Relaxed structures from a DFT study of interstitial Pt in SiO2 (P3221)

They can include metastable forms and reference structures, such as a clean host or a free molecule. Learned potentials proposed many of the starting structures, and made any amorphous part.

A periodic cell (O108PtSi54, charge -1, atomic moments summing to 0.8 μB), relaxed in r2SCAN:
163
Lattice="7.3794 -4.2605 -10.8317 0 8.521 -10.8317 7.3794 4.2605 10.8317" pbc="T T T"
O 8.72 5.345 -17.406
O 5.708 3.627 -16.87
Si 6.257 2.243 -16.259
O 7.712 2.477 -15.608
O 7.701 6.035 -15.08
Si 11.116 6.28 -14.483
Si 8.706 1.971 -14.437
Si 6.236 6.249 -14.444
O 8.19 0.595 -13.789
O 5.738 4.854 -13.808
O 10.613 4.893 -13.829
O 8.764 3.109 -13.288
O 6.288 7.355 -13.266
O 11.111 7.43 -13.347
Si 4.773 4.257 -12.656
Si 9.704 4.252 -12.655
Si 7.256 -0.034 -12.615
O 6.296 1.144 -12.039
O 3.846 5.421 -12.039
O 8.778 5.389 -11.988
O 3.351 7.973 -11.576
O 5.68 3.628 -11.477
O 10.661 3.621 -11.517
O 8.184 7.903 -11.508
O 8.131 -0.617 -11.415
O 12.86 7.685 -11.429
Si 6.229 2.24 -10.858
Si 3.767 6.58 -10.906
Si 13.454 6.333 -10.797
Si 8.682 6.523 -10.843
O 7.683 2.499 -10.208
O 5.213 6.786 -10.213
O 10.117 6.769 -10.154
O 2.736 6.06 -9.768
O 5.228 1.733 -9.692
O 10.147 1.756 -9.704
O 7.662 6.03 -9.692
O 12.505 5.836 -9.607
O 7.829 -2.048 -9.262
Si 8.684 1.956 -9.057
Si 6.204 6.275 -9.053
Si 3.787 1.982 -9.021
Si 1.329 6.19 -9.005
Si 11.084 6.237 -8.975
Si 6.26 -2.136 -8.926
O 8.157 0.578 -8.428
O 5.671 4.89 -8.429
O 3.255 9.138 -8.381
O 8.18 9.128 -8.381
O 10.529 4.879 -8.329
O 13.088 9.25 -8.288
O 8.749 3.044 -7.854
O 6.292 7.377 -7.872
O 11.245 7.391 -7.864
O 6.069 -0.993 -7.766
O 3.887 3.075 -7.832
O 1.401 7.293 -7.825
Si 7.199 0.035 -7.247
Si 9.645 4.192 -7.177
Si 4.778 4.276 -7.231
Si 2.309 8.503 -7.242
Si 7.243 8.506 -7.221
Si 12.154 8.545 -7.187
O 11.211 1.119 -6.574
O 6.418 1.311 -6.646
O 3.806 5.406 -6.614
O 13.728 5.409 -6.616
O 8.69 5.318 -6.533
O 6.327 9.639 -6.535
O 11.164 9.622 -6.512
O 3.234 -0.633 -6.059
O 8.12 -0.638 -6.095
O 5.755 3.76 -6.051
O 3.261 7.904 -6.065
O 8.193 7.855 -6.085
O 0.753 3.604 -5.974
O 10.617 3.599 -6.027
Si 8.667 -2.013 -5.459
Si 3.756 -2 -5.384
Si 1.314 2.212 -5.375
Si 11.153 2.214 -5.391
Si 6.309 2.369 -5.445
Si 3.773 6.514 -5.433
Si 8.706 6.484 -5.419
O 10.144 -1.773 -4.851
O 5.233 -1.785 -4.777
O 2.779 2.447 -4.754
O 7.751 2.611 -4.76
O 5.254 6.701 -4.814
O 10.187 6.701 -4.821
O 12.608 2.416 -4.736
O 5.304 1.787 -4.342
O 12.636 5.974 -4.27
O 10.151 1.711 -4.226
O 2.792 6.016 -4.248
O 7.737 6.036 -4.215
O 5.224 10.315 -4.236
O 10.143 10.301 -4.204
Si 3.852 1.928 -3.651
Si 13.628 1.932 -3.568
Si 8.698 2.007 -3.596
Si 6.251 6.231 -3.632
Si 11.179 6.228 -3.63
Si 8.694 10.61 -3.566
O 3.483 0.445 -3.134
O 8.104 0.632 -3.006
O 5.78 4.854 -2.961
O 10.646 4.858 -2.966
O 13.114 0.561 -2.881
O 8.143 9.245 -2.897
O 3.988 3.057 -2.503
O 13.698 3.095 -2.459
O 6.303 7.37 -2.499
O 11.223 7.375 -2.49
O 8.781 11.79 -2.477
O 8.804 3.082 -2.396
Si 2.426 0.148 -1.898
Si 7.211 -0.001 -1.816
Si 12.096 -0.044 -1.779
Si 4.829 4.222 -1.813
Si 9.736 4.243 -1.78
Si 7.217 8.496 -1.813
O 1.9 1.656 -1.663
O 3.875 5.375 -1.198
O 6.175 9.526 -1.152
O 6.289 1.135 -1.146
O 11.229 1.141 -1.12
O 8.798 5.389 -1.146
O 8.162 7.874 -0.659
O 5.749 3.645 -0.614
O 10.678 3.647 -0.614
Si 1.39 2.192 -0.106
Si 6.241 2.249 0.026
Si 11.206 2.267 0.042
Si 3.784 6.492 -0.032
Si 8.704 6.512 0.01
Pt 0.526 0.229 0.384
O 7.723 2.468 0.63
O 2.848 2.563 0.594
O 5.235 6.738 0.634
O 12.663 2.512 0.662
O 10.151 6.782 0.669
O 7.537 10.744 0.724
O 5.264 1.757 1.211
O 10.191 1.776 1.207
O 7.696 6.001 1.164
Si 3.758 2.003 1.779
Si 8.712 1.99 1.812
Si 6.236 6.246 1.803
O 10.62 4.862 2.436
O 5.705 4.872 2.451
O 8.31 9.043 2.518
O 3.838 3.094 2.981
O 8.74 3.113 2.973
O 6.324 7.374 2.959
Si 4.768 4.239 3.606
Si 9.689 4.251 3.609
Si 7.28 8.484 3.637
O 8.761 5.407 4.239
O 5.72 3.635 4.764
Si 6.242 2.267 5.431
O 7.694 2.529 6.072
O 7.679 5.914 6.578

A periodic cell (O48PtSi24, charge +1, atomic moments summing to 0.9 μB), relaxed in r2SCAN:
73
Lattice="-4.9196 -8.521 0 -9.8392 0 0 0 0 -10.8317" pbc="T T T"
Si -13.398 -6.262 -10.77
Si -10.987 -2.013 -10.816
Pt -10.252 -8.114 -10.688
O -4.606 -2.251 -10.261
O -6.941 -5.88 -10.183
O -9.51 -1.768 -10.217
O -12.021 -5.754 -10.075
O -4.56 -6.759 -9.604
O -9.434 -6.488 -9.623
O -7.11 -2.617 -9.64
O -2.093 -2.537 -9.616
Si -6.017 -6.483 -8.976
Si -10.997 -6.334 -8.972
Si -3.575 -2.391 -9.008
Si -8.552 -2.249 -9.01
O -11.465 -7.796 -8.43
O -6.657 -7.849 -8.415
O -9.111 -3.574 -8.298
O -3.972 -3.711 -8.184
O -3.645 -1.091 -8.04
O -8.409 -1.067 -7.928
O -5.963 -5.385 -7.8
O -10.91 -5.356 -7.722
Si -12.41 -8.451 -7.263
Si -7.642 -8.499 -7.303
Si -5.036 -4.264 -7.1
Si -9.989 -4.194 -7.094
O -8.594 -7.352 -6.672
O -13.335 -7.29 -6.646
O -5.972 -3.065 -6.569
O -10.977 -3.103 -6.46
O -1.838 -0.614 -6.109
O -6.565 -0.55 -6.101
O -9.018 -4.838 -5.976
O -4.217 -4.895 -5.86
Si -13.442 -6.301 -5.37
Si -8.544 -6.29 -5.446
Si -6.09 -1.935 -5.421
Si -1.248 -1.919 -5.371
O -7.034 -6.193 -4.886
O -9.612 -1.612 -4.788
O -11.995 -6.055 -4.706
O -4.663 -1.684 -4.715
O -4.58 -6.973 -4.266
O -7.148 -2.424 -4.303
O -9.507 -6.785 -4.239
O -2.208 -2.385 -4.157
Si -6.064 -6.693 -3.701
Si -8.609 -2.2 -3.668
Si -10.958 -6.558 -3.579
Si -3.688 -2.213 -3.542
O -9.158 -3.597 -3.079
O -6.647 -8.025 -2.999
O -4.212 -3.625 -2.966
O -11.472 -7.958 -2.941
O -5.994 -5.567 -2.555
O -10.875 -5.458 -2.392
O -8.52 -1.142 -2.441
O -3.66 -1.128 -2.322
Si -5.104 -4.418 -1.887
Si -9.999 -4.216 -1.853
Si -7.496 -0.086 -1.814
Si -2.622 -0.022 -1.77
O -6.186 -3.444 -1.19
O -10.951 -3.11 -1.172
O -8.392 -7.286 -1.103
O -13.191 -7.506 -0.951
O -6.501 -0.958 -0.792
O -4.138 -5.009 -0.747
O -8.952 -4.731 -0.709
O -1.712 -0.622 -0.586
Si -8.376 -6.042 -0.016
Si -6.098 -2.374 -0.016

A periodic cell (O48PtSi24, charge +1, atomic moments summing to 0.9 μB), relaxed in r2SCAN:
73
Lattice="-4.9196 -8.521 0 -9.8392 0 0 0 0 -10.8317" pbc="T T T"
Si -13.36 -6.33 -10.766
Si -11.01 -2.062 -10.797
Pt -10.469 -8.226 -10.684
O -4.762 -1.972 -10.266
O -6.914 -5.923 -10.176
O -11.879 -6.042 -10.143
O -9.597 -1.813 -10.069
O -9.351 -6.738 -9.749
O -2.246 -2.504 -9.681
O -4.512 -6.685 -9.551
O -7.215 -2.744 -9.639
Si -5.997 -6.491 -8.958
Si -10.745 -6.199 -8.983
Si -3.694 -2.286 -9.044
Si -8.46 -1.965 -8.94
O -7.956 -0.508 -8.475
O -6.586 -7.89 -8.407
O -10.355 -4.758 -8.427
O -4.16 -3.637 -8.316
O -3.696 -1.015 -8.05
O -11.119 -7.186 -7.786
O -6.015 -5.399 -7.771
O -8.901 -2.78 -7.636
Si -7.622 -8.486 -7.309
Si -12.281 -8.177 -7.244
Si -5.117 -4.215 -7.14
Si -9.891 -3.941 -7.117
O -8.489 -7.295 -6.67
O -13.434 -7.226 -6.647
O -6.05 -3.028 -6.595
O -11.195 -3.251 -6.466
O -1.884 -0.69 -6.13
O -6.752 -0.57 -6.07
O -9.138 -4.855 -6.027
O -4.225 -4.786 -5.919
Si -8.613 -6.261 -5.435
Si -3.677 -6.21 -5.392
Si -1.388 -2.032 -5.396
Si -6.219 -1.942 -5.415
O -9.734 -1.787 -4.838
O -7.166 -6.074 -4.738
O -12.081 -6.002 -4.687
O -4.806 -1.689 -4.676
O -4.674 -6.883 -4.324
O -9.635 -6.834 -4.313
O -7.257 -2.495 -4.309
O -2.345 -2.456 -4.178
Si -6.128 -6.7 -3.673
Si -8.729 -2.3 -3.695
Si -11.055 -6.595 -3.589
Si -3.806 -2.249 -3.54
O -6.626 -8.137 -3.127
O -9.223 -3.696 -3.06
O -11.627 -7.998 -2.989
O -4.315 -3.67 -2.969
O -8.694 -1.187 -2.509
O -5.958 -5.702 -2.413
O -10.905 -5.566 -2.341
O -3.683 -1.169 -2.324
Si -7.664 -0.143 -1.879
Si -5.074 -4.502 -1.823
Si -10.017 -4.325 -1.806
Si -2.575 -0.087 -1.85
O -8.204 -7.28 -1.248
O -6.149 -3.553 -1.088
O -10.935 -3.219 -1.087
O -13.329 -7.562 -0.984
O -6.731 -1.05 -0.834
O -4.002 -5.015 -0.728
O -8.948 -4.83 -0.688
O -1.644 -0.694 -0.681
Si -8.297 -6.164 -0.1
Si -6.229 -2.401 -0.012

A periodic cell (O108PtSi54, charge +3, atomic moments summing to 0.9 μB), relaxed in r2SCAN:
163
Lattice="7.3794 -4.2605 -10.8317 0 8.521 -10.8317 7.3794 4.2605 10.8317" pbc="T T T"
O 8.747 5.401 -17.432
O 5.645 3.641 -16.931
Si 6.159 2.242 -16.328
O 7.678 2.39 -15.798
O 10.05 6.522 -15.435
O 7.609 5.89 -15.087
Si 8.645 1.963 -14.599
Si 6.159 6.211 -14.453
Si 11.212 6.326 -14.384
O 8.173 0.679 -13.78
O 5.605 4.829 -13.845
O 8.654 3.261 -13.587
O 10.874 4.912 -13.407
O 6.295 7.306 -13.272
O 11.233 7.434 -13.239
Si 7.221 -0.002 -12.656
Si 9.447 4.263 -12.7
Si 4.735 4.214 -12.634
O 6.284 1.128 -11.997
O 3.807 5.359 -11.985
O 8.617 5.385 -11.989
O 8.169 -0.64 -11.516
O 10.321 3.371 -11.528
O 5.732 3.638 -11.492
O 3.238 7.872 -11.49
O 8.168 7.906 -11.49
O 13.153 7.889 -11.524
Si 6.218 2.246 -10.838
Si 3.786 6.501 -10.841
Si 8.639 6.541 -10.815
Si 10.937 1.98 -10.745
O 10.169 6.638 -10.302
O 7.7 2.459 -10.197
O 5.252 6.735 -10.212
O 12.572 5.936 -9.772
O 7.717 -2.483 -9.654
O 5.233 1.77 -9.655
O 2.809 5.997 -9.648
O 7.708 6.051 -9.608
O 10.059 1.625 -9.506
Si 6.256 -2.278 -9.008
Si 3.772 1.98 -9.006
Si 1.369 6.234 -8.995
Si 11.108 6.233 -9.046
Si 6.215 6.257 -9.004
Si 8.561 1.959 -8.922
O 13.098 9.069 -8.477
O 5.725 4.854 -8.383
O 10.576 4.862 -8.391
O 3.241 9.13 -8.409
O 8.173 9.115 -8.381
O 8.043 0.574 -8.316
O 11.2 7.388 -7.946
O 3.829 3.103 -7.847
O 8.689 3.125 -7.828
O 1.391 7.355 -7.846
O 6.258 7.381 -7.842
O 6.297 -1.273 -7.742
Si 12.137 8.54 -7.287
Si 4.788 4.235 -7.219
Si 9.639 4.266 -7.191
Si 2.315 8.527 -7.237
Si 7.211 8.527 -7.222
Si 7.179 -0.081 -7.116
O 13.556 5.403 -6.685
O 11.228 9.718 -6.675
O 11.155 1.178 -6.648
O 3.879 5.415 -6.591
O 6.285 9.69 -6.589
O 6.234 1.066 -6.506
O 8.712 5.418 -6.548
O 3.216 -0.577 -6.073
O 0.698 3.645 -6.07
O 3.242 7.927 -6.05
O 8.172 -0.651 -5.961
O 5.707 3.614 -6.044
O 10.587 3.655 -6.043
O 8.128 7.919 -6.032
Si 3.776 -1.967 -5.486
Si 1.289 2.26 -5.469
Si 8.62 -2.085 -5.378
Si 6.212 2.228 -5.386
Si 11.123 2.258 -5.439
Si 3.77 6.533 -5.447
Si 8.674 6.549 -5.392
O 5.212 -1.741 -4.797
O 2.758 2.484 -4.837
O 7.683 2.475 -4.771
O 12.605 2.473 -4.844
O 10.132 6.764 -4.754
O 5.197 6.831 -4.732
O 10.153 1.715 -4.267
O 2.774 6.015 -4.277
O 12.603 6.023 -4.273
O 10.132 10.296 -4.344
O 5.247 10.356 -4.255
O 5.216 1.749 -4.211
O 7.671 6.087 -4.178
Si 3.722 1.946 -3.654
Si 13.613 2.015 -3.668
Si 8.692 10.603 -3.727
Si 8.69 1.951 -3.62
Si 11.144 6.219 -3.61
Si 6.184 6.254 -3.615
O 8.123 9.174 -3.172
O 3.178 0.568 -3.021
O 8.152 0.563 -2.999
O 13.094 0.638 -2.994
O 10.63 4.81 -3.018
O 5.615 4.938 -2.918
O 3.783 3.056 -2.472
O 13.669 3.148 -2.521
O 8.773 3.051 -2.436
O 11.189 7.292 -2.397
O 6.281 7.44 -2.399
O 8.733 11.575 -2.441
Si 7.446 8.522 -1.919
Si 2.288 -0.035 -1.814
Si 7.207 -0.034 -1.834
Si 12.188 0.074 -1.8
Si 4.746 4.139 -1.812
Si 9.714 4.208 -1.831
O 1.334 1.091 -1.167
O 6.266 1.093 -1.178
O 8.772 5.376 -1.217
O 11.274 1.172 -1.099
O 3.756 5.214 -1.08
O 6.392 9.593 -1.129
Pt 4.711 8.468 -0.995
O 8.377 7.925 -0.795
O 5.734 3.589 -0.678
O 10.641 3.661 -0.627
Si 8.741 6.504 -0.079
Si 1.308 2.24 -0.029
Si 6.246 2.205 -0.01
Si 11.179 2.306 0.055
Si 6.29 10.855 0.052
O 5.021 6.941 0.541
O 7.711 2.447 0.609
O 2.793 2.47 0.563
O 12.638 2.562 0.69
O 10.122 6.731 0.677
O 7.74 11.008 0.652
O 7.529 6.149 0.937
O 5.245 1.757 1.175
O 10.177 1.77 1.202
Si 6.161 6.344 1.719
Si 3.762 1.982 1.762
Si 8.695 1.98 1.805
O 5.524 4.978 2.259
O 10.624 4.842 2.417
O 8.152 9.123 2.428
O 3.773 3.134 2.902
O 6.229 7.431 2.875
O 8.71 3.119 2.954
Si 4.689 4.301 3.511
Si 9.661 4.264 3.577
Si 7.181 8.539 3.582
O 8.721 5.442 4.16
O 5.666 3.689 4.655
Si 6.223 2.339 5.344
O 7.668 2.637 5.992
O 7.691 6.002 6.539

A periodic cell (O108PtSi54, charge +3, atomic moments summing to 0.9 μB), relaxed in r2SCAN:
163
Lattice="7.3794 -4.2605 -10.8317 0 8.521 -10.8317 7.3794 4.2605 10.8317" pbc="T T T"
O 8.656 5.378 -17.472
O 5.71 3.662 -16.904
Si 6.195 2.26 -16.282
O 7.65 2.493 -15.612
O 7.742 6.027 -15.066
Si 11.062 6.467 -14.551
Si 8.593 1.963 -14.434
Si 6.259 6.246 -14.437
O 5.752 4.855 -13.798
O 10.592 5.02 -13.774
O 8.087 0.632 -13.728
O 8.741 3.146 -13.316
O 6.327 7.362 -13.27
Si 7.177 -0.017 -12.551
Si 4.793 4.259 -12.638
Si 9.589 4.266 -12.605
O 3.858 5.424 -12.027
O 6.244 1.118 -11.89
O 8.742 5.371 -11.883
O 10.835 3.62 -11.705
O 13.055 7.721 -11.644
O 5.709 3.651 -11.454
O 3.29 7.919 -11.455
O 8.219 7.911 -11.49
O 8.174 -0.62 -11.434
Si 6.246 2.292 -10.78
Si 3.815 6.523 -10.842
Si 8.717 6.577 -10.77
O 7.76 2.557 -10.258
O 5.27 6.738 -10.183
O 10.219 6.749 -10.223
O 7.732 -2.535 -9.656
O 10.172 1.865 -9.721
O 12.629 5.946 -9.704
O 2.8 5.996 -9.691
O 7.748 6.103 -9.586
O 5.355 1.861 -9.503
Si 8.697 2.027 -9.055
Si 1.33 6.207 -9.083
Si 6.267 -2.267 -9.036
Si 11.181 6.229 -9.028
Si 6.259 6.284 -8.994
Si 3.874 2.041 -8.897
O 10.672 4.815 -8.453
O 8.176 0.632 -8.446
O 13.095 9.122 -8.432
O 8.166 9.183 -8.363
O 5.789 4.888 -8.348
O 3.264 9.127 -8.339
O 6.305 -1.142 -7.881
O 8.77 3.111 -7.866
O 1.375 7.343 -7.929
O 11.256 7.34 -7.869
O 3.856 3.221 -7.777
O 6.281 7.405 -7.825
Si 7.223 0.032 -7.277
Si 9.735 4.247 -7.258
Si 12.166 8.529 -7.251
Si 4.887 4.293 -7.156
Si 2.256 8.511 -7.247
Si 7.232 8.553 -7.221
O 8.842 5.474 -6.706
O 6.306 1.181 -6.621
O 11.233 1.168 -6.571
O 13.68 5.415 -6.623
O 11.23 9.681 -6.619
O 6.268 9.655 -6.527
O 4.114 5.527 -6.423
O 8.137 -0.596 -6.098
O 0.816 3.673 -6.063
O 10.631 3.664 -6.051
O 3.259 -0.607 -5.997
O 5.791 3.662 -5.989
O 3.142 7.929 -5.982
O 8.165 7.943 -6.042
Si 8.61 -2.001 -5.504
Si 8.72 6.533 -5.516
Si 3.822 -2.002 -5.433
Si 6.287 2.241 -5.403
Si 1.339 2.294 -5.4
Si 11.179 2.291 -5.402
Si 3.671 6.573 -5.325
O 10.126 -1.769 -4.945
O 5.287 -1.789 -4.799
O 2.819 2.512 -4.79
O 7.75 2.478 -4.78
O 12.65 2.536 -4.788
O 10.068 6.753 -4.693
O 7.579 5.915 -4.503
O 12.567 6.012 -4.299
O 5.037 6.982 -4.315
O 10.204 10.266 -4.261
O 5.276 1.74 -4.244
O 10.208 1.777 -4.212
O 2.692 5.966 -4.218
O 5.182 10.272 -4.207
Si 3.799 1.95 -3.635
Si 8.732 1.993 -3.594
Si 13.631 2.042 -3.603
Si 6.311 6.07 -3.613
Si 11.143 6.246 -3.592
Si 8.78 10.546 -3.601
O 3.265 0.57 -3.004
O 8.198 0.607 -2.968
O 13.113 0.63 -2.997
O 5.743 4.767 -2.949
O 10.646 4.858 -2.946
O 8.299 9.131 -2.929
Pt 4.966 8.332 -2.669
O 11.104 -0.982 -2.559
O 3.842 3.048 -2.436
O 8.759 3.123 -2.431
O 13.633 3.107 -2.388
O 6.614 7.234 -2.399
O 11.23 7.372 -2.437
O 8.791 11.622 -2.411
Si 12.149 0.052 -1.852
Si 2.357 0.006 -1.794
Si 7.253 0 -1.809
Si 4.774 4.153 -1.769
Si 9.713 4.248 -1.782
Si 7.555 8.479 -1.706
O 1.42 1.153 -1.166
O 3.884 5.382 -1.206
O 8.792 5.436 -1.155
O 6.261 9.422 -1.204
O 6.322 1.13 -1.137
O 11.265 1.155 -1.119
O 5.704 3.612 -0.585
O 10.62 3.649 -0.593
O 8.362 7.913 -0.493
Si 6.266 2.228 0.046
Si 1.347 2.256 0.015
Si 11.186 2.28 0.04
Si 3.854 6.47 -0.021
Si 6.215 10.702 -0.039
Si 8.817 6.452 0.103
O 7.713 10.869 0.5
O 12.663 2.519 0.627
O 5.316 6.717 0.594
O 2.813 2.49 0.655
O 7.73 2.513 0.652
O 10.274 6.694 0.702
O 5.272 1.73 1.222
O 10.196 1.755 1.204
O 7.755 5.994 1.219
Si 3.799 1.982 1.833
Si 8.735 2.03 1.825
Si 6.28 6.228 1.83
O 8.168 9.105 2.408
O 5.726 4.856 2.466
O 10.728 4.926 2.57
O 3.852 3.109 2.996
O 8.804 3.158 2.977
O 6.303 7.365 2.969
Si 4.77 4.266 3.633
Si 7.242 8.517 3.602
Si 9.727 4.287 3.664
O 8.752 5.408 4.292
O 5.672 3.643 4.845
Si 6.251 2.271 5.431
O 7.677 2.452 6.131
O 7.731 6.098 6.628

A periodic cell (O48PtSi24, charge +3, atomic moments summing to 0.9 μB), relaxed in r2SCAN:
73
Lattice="-4.9196 -8.521 0 -9.8392 0 0 0 0 -10.8317" pbc="T T T"
Si -3.677 -6.222 -10.802
Si -10.987 -2.073 -10.825
O -7.039 -5.925 -10.205
O -12.12 -5.83 -10.069
O -9.558 -1.804 -10.148
O -4.747 -1.849 -10.124
Pt -9.795 -8.352 -10.003
O -7.174 -2.806 -9.794
O -4.652 -6.786 -9.655
O -9.64 -6.393 -9.704
O -2.208 -2.577 -9.695
Si -6.093 -6.522 -9.006
Si -8.541 -2.358 -9.036
Si -3.599 -2.392 -8.95
Si -11.139 -6.22 -8.905
O -6.734 -7.907 -8.486
O -11.278 -7.846 -8.48
O -9.131 -3.663 -8.31
O -4.151 -3.739 -8.329
O -8.207 -1.178 -7.997
O -3.627 -1.117 -7.94
O -6.066 -5.443 -7.818
O -11.046 -5.285 -7.654
Si -7.377 -0.033 -7.269
Si -7.609 -8.468 -7.24
Si -5.112 -4.335 -7.138
Si -10.026 -4.154 -7.055
O -13.243 -7.371 -6.75
O -8.583 -7.302 -6.701
O -5.991 -3.132 -6.541
O -10.931 -2.966 -6.484
O -6.409 -0.582 -6.129
O -1.77 -0.508 -6.055
O -4.189 -4.991 -5.999
O -9.098 -4.827 -5.94
Si -13.479 -6.401 -5.444
Si -8.576 -6.268 -5.436
Si -5.997 -1.978 -5.408
Si -1.137 -1.817 -5.344
O -7.082 -6.112 -4.867
O -4.532 -1.766 -4.779
O -9.488 -1.512 -4.795
O -12.056 -6.187 -4.737
O -4.687 -7.032 -4.37
O -9.533 -6.836 -4.267
O -7.053 -2.365 -4.257
O -2.055 -2.294 -4.105
Si -6.102 -6.615 -3.698
Si -8.527 -2.15 -3.656
Si -10.984 -6.594 -3.615
Si -3.575 -2.248 -3.577
O -9.148 -3.545 -3.148
O -4.024 -3.693 -3.027
O -11.398 -7.963 -2.855
O -6.807 -7.829 -2.873
O -5.921 -5.465 -2.585
O -10.925 -5.418 -2.508
O -8.44 -1.16 -2.358
O -3.667 -1.199 -2.321
Si -10.004 -4.223 -1.978
Si -5.015 -4.326 -1.937
Si -7.502 -0.006 -1.767
Si -2.655 -0.108 -1.736
O -6.005 -3.179 -1.335
O -13.27 -7.374 -1.061
O -10.907 -3.188 -1.146
O -8.895 -4.863 -0.943
O -8.588 -7.613 -0.76
O -4.202 -4.876 -0.657
O -1.669 -0.679 -0.616
O -6.57 -0.708 -0.547
Si -8.448 -6.065 -0.054
Si -6.197 -2.251 -0.084

A periodic cell (O108PtSi54, charge +3, atomic moments summing to 0.9 μB), relaxed in r2SCAN:
163
Lattice="7.3794 -4.2605 -10.8317 0 8.521 -10.8317 7.3794 4.2605 10.8317" pbc="T T T"
O 8.909 5.491 -17.574
O 5.7 3.675 -16.881
Si 6.222 2.279 -16.262
O 7.703 2.516 -15.661
O 7.727 6.011 -15.178
Si 8.685 2.007 -14.483
Si 6.274 6.207 -14.502
Si 11.159 6.253 -14.447
O 8.154 0.619 -13.853
O 5.781 4.804 -13.878
O 10.623 4.86 -13.84
O 8.744 3.102 -13.298
O 6.326 7.286 -13.254
O 11.174 7.372 -13.28
Si 7.203 0.039 -12.679
Si 4.824 4.18 -12.743
Si 9.704 4.229 -12.67
O 3.868 5.373 -12.165
O 6.278 1.191 -12.038
O 8.771 5.377 -12.015
O 8.134 -0.574 -11.502
O 10.637 3.62 -11.502
O 5.688 3.669 -11.481
O 13.029 7.901 -11.457
O 3.302 7.851 -11.423
O 8.205 7.854 -11.436
Si 3.658 6.309 -10.928
Si 8.603 -1.935 -10.824
Si 6.223 2.275 -10.842
Si 8.74 6.451 -10.826
Si 13.561 6.512 -10.843
O 7.684 2.521 -10.208
O 5.124 6.681 -10.159
O 10.153 6.696 -10.135
Pt 4.984 8.696 -10.009
O 2.686 5.82 -9.786
O 7.647 -2.497 -9.667
O 10.14 1.74 -9.678
O 5.221 1.783 -9.672
O 7.657 5.969 -9.707
O 12.619 5.997 -9.636
Si 1.266 6.209 -9.081
Si 6.18 -2.256 -9.018
Si 3.756 1.986 -9.031
Si 8.676 1.99 -9.045
Si 6.27 6.164 -8.974
Si 11.171 6.214 -8.968
O 3.478 9.211 -8.482
O 8.086 9.173 -8.468
O 8.13 0.599 -8.435
O 13.037 9.136 -8.398
O 5.694 4.837 -8.349
O 10.654 4.825 -8.333
O 1.551 7.429 -8.054
O 6.232 7.474 -7.997
O 3.8 3.1 -7.852
O 8.748 3.085 -7.857
O 6.272 -1.157 -7.839
O 11.198 7.355 -7.825
Si 2.406 8.529 -7.291
Si 7.216 0.005 -7.241
Si 4.721 4.222 -7.183
Si 9.656 4.243 -7.202
Si 12.121 8.527 -7.211
Si 7.225 8.577 -7.237
O 8.682 5.421 -6.662
O 6.297 1.149 -6.576
O 3.83 5.43 -6.604
O 13.642 5.426 -6.599
O 6.297 9.728 -6.601
O 11.186 9.682 -6.577
O 11.211 1.248 -6.509
O 8.198 -0.597 -6.099
O 3.331 7.937 -6.141
O 8.136 7.893 -6.121
O 3.246 -0.586 -6.016
O 5.66 3.636 -6.022
O 0.761 3.657 -6.017
O 10.505 3.691 -5.941
Si 8.748 -1.975 -5.487
Si 8.687 6.511 -5.468
Si 3.774 -1.984 -5.406
Si 1.271 2.253 -5.407
Si 6.22 2.255 -5.407
Si 3.799 6.551 -5.438
Si 11.084 2.328 -5.31
O 10.158 6.73 -4.854
O 5.271 6.845 -4.857
O 5.245 -1.758 -4.774
O 10.193 -1.765 -4.816
O 2.74 2.447 -4.763
O 7.67 2.528 -4.765
O 12.554 2.559 -4.705
O 7.701 6.043 -4.28
O 12.622 6.002 -4.265
O 2.788 6.082 -4.277
O 5.235 1.745 -4.226
O 10.091 1.759 -4.156
O 5.254 10.284 -4.233
O 10.175 10.292 -4.217
Si 11.141 6.215 -3.673
Si 6.236 6.306 -3.674
Si 3.765 1.982 -3.621
Si 13.577 2.002 -3.587
Si 8.629 2.078 -3.556
Si 8.711 10.502 -3.586
O 5.607 4.918 -3.14
O 13.062 0.609 -2.959
O 10.597 4.852 -3.011
O 3.314 0.595 -2.908
O 8.165 9.133 -2.946
O 7.976 0.779 -2.822
O 11.217 7.334 -2.505
O 6.296 7.358 -2.453
O 3.812 3.102 -2.448
O 13.665 3.112 -2.42
O 8.674 3.19 -2.396
O 8.804 11.605 -2.374
Si 4.75 4.302 -1.94
Si 2.32 0.016 -1.798
Si 12.11 0 -1.803
Si 9.674 4.311 -1.801
Si 7.202 8.521 -1.794
Si 7.239 -0.113 -1.745
O 11.18 1.16 -1.176
O 8.752 5.472 -1.179
O 6.244 9.668 -1.188
O 1.467 1.158 -1.083
O 3.88 5.367 -1.131
O 5.864 3.644 -0.921
O 6.191 0.893 -0.765
O 10.597 3.671 -0.64
O 8.123 7.941 -0.595
Si 6.349 2.448 -0.05
Si 11.148 2.288 -0.022
Si 3.776 6.518 0.008
Si 8.672 6.552 0.017
O 12.601 2.529 0.626
O 7.743 2.599 0.65
O 7.664 11.008 0.603
O 2.657 2.662 0.72
O 5.228 6.761 0.659
O 10.135 6.784 0.652
O 5.149 2.128 1.129
O 10.163 1.764 1.161
O 7.675 6.005 1.173
Si 8.742 2.03 1.831
Si 6.226 6.269 1.826
Si 3.631 2.304 1.896
O 10.619 4.86 2.442
O 5.67 4.877 2.466
O 8.145 9.154 2.495
O 8.768 3.098 3.023
O 6.289 7.362 3.007
O 3.764 3.239 3.137
Si 9.698 4.278 3.637
Si 7.201 8.522 3.649
Si 4.787 4.38 3.727
O 8.732 5.418 4.238
O 5.722 3.697 4.839
Si 6.25 2.298 5.451
O 7.717 2.512 6.085
O 7.646 6 6.582
